Relaxed structures: InGa2Al3P6

One point defect at a time was put into InGa2Al3P6: P vacancy (next to 3 Al and 1 Ga); Al vacancy; In-on-Al antisite. The perfect cell has 36 atoms. Its lattice was held, and the atoms relaxed.

A neutral P vacancy (next to 3 Al and 1 Ga) in InGa2Al3P6 (P31m), 36-atom cell, relaxed in PBE (VASP):
{"group": "R3", "cell": {"a": 11.806, "c": 19.388}, "sites": [["Al", "9b", 0.2174, 0.1062, 0.3338], ["Al", "9b", 0.2191, 0.1067, 0.6645], ["Al", "9b", 0.2203, 0.1077, 0], ["Ga", "3a", 0, 0, 0.166], ["Ga", "3a", 0, 0, 0.4801], ["Ga", "3a", 0, 0, 0.8329], ["Ga", "9b", 0.0019, 0.334, 0.1672], ["In", "9b", 0.0019, 0.6675, 0.1671], ["P", "3a", 0, 0, 0.0426], ["P", "3a", 0, 0, 0.7089], ["P", "9b", 0.0009, 0.3355, 0.0426], ["P", "9b", 0.001, 0.665, 0.0339], ["P", "9b", 0.2097, 0.0949, 0.5408], ["P", "9b", 0.2147, 0.0979, 0.2111], ["P", "9b", 0.2156, 0.4509, 0.5437]]}

A neutral Al vacancy in InGa2Al3P6 (P31m), 36-atom cell, spin-polarized, relaxed in PBE (VASP):
35
Lattice="6.4628 6.8162 0 -6.4628 3.4081 5.903 6.4628 -3.4081 5.903" pbc="T T T"
P 0.823 3.417 1.962
Ga 3.247 3.462 1.969
P 4.247 5.608 2.092
P -2.406 2.209 3.825
P 4.06 2.204 3.82
P 0.788 0.006 3.948
Ga 3.152 0.003 3.944
Al -0.012 2.241 3.888
Al 6.451 2.275 3.899
P 0.823 6.816 3.925
Ga 3.247 6.788 3.889
Al 6.454 -1.118 5.906
P 4.06 -1.005 5.904
P -5.864 3.406 5.907
In -3.329 3.405 5.908
P 0.637 3.408 5.903
In 3.201 3.409 5.902
P 7.123 3.405 5.908
Al -0.012 5.737 5.907
Al 6.451 5.71 5.882
P -2.406 5.807 5.903
P 4.06 5.814 5.904
In 9.719 3.376 5.958
P 0.807 0.009 7.864
Ga 3.203 0.004 7.872
Al -0.031 2.257 7.897
Al 6.46 2.256 7.898
P 0.788 6.803 7.872
Ga 3.152 6.807 7.872
P -2.422 2.204 7.989
P 4.067 2.207 7.983
P 4.06 5.613 9.725
P 0.807 3.409 9.827
Ga 3.203 3.405 9.836
Al 6.454 5.669 9.824

A neutral In-on-Al antisite in InGa2Al3P6 (P31m), 36-atom cell, relaxed in PBE (VASP):
36
Lattice="6.4628 6.8162 0 -6.4628 3.4081 5.903 6.4628 -3.4081 5.903" pbc="T T T"
P 0.785 3.397 1.969
Ga 3.172 3.389 1.969
In 6.444 5.661 2.001
P 3.913 5.616 2.078
P -2.394 2.194 3.812
P 4.073 2.218 3.818
Al 6.455 2.237 3.91
Al -0.014 2.265 3.92
P 0.785 6.821 3.945
Ga 3.246 0.012 3.951
P 0.867 0.064 4.045
Ga 3.172 6.825 3.953
P -5.767 3.471 5.793
Al 6.453 -1.087 5.888
P 4.073 -1.009 5.911
In -3.217 3.416 5.889
P 0.638 3.407 5.905
In 3.207 3.408 5.903
P 7.08 3.412 5.896
In 9.639 3.422 5.879
Al -0.014 5.697 5.901
Al 6.455 5.719 5.92
P -2.394 5.826 5.909
P 4.073 5.809 5.891
P 0.813 0.002 7.87
Ga 3.213 0 7.872
Al -0.015 2.254 7.902
Al 6.453 2.255 7.901
P 0.867 6.689 7.87
Ga 3.246 6.797 7.869
P -2.406 2.205 7.987
P 4.064 2.206 7.986
P 4.073 5.61 9.732
P 0.813 3.408 9.836
Ga 3.213 3.407 9.839
Al 6.453 5.668 9.789
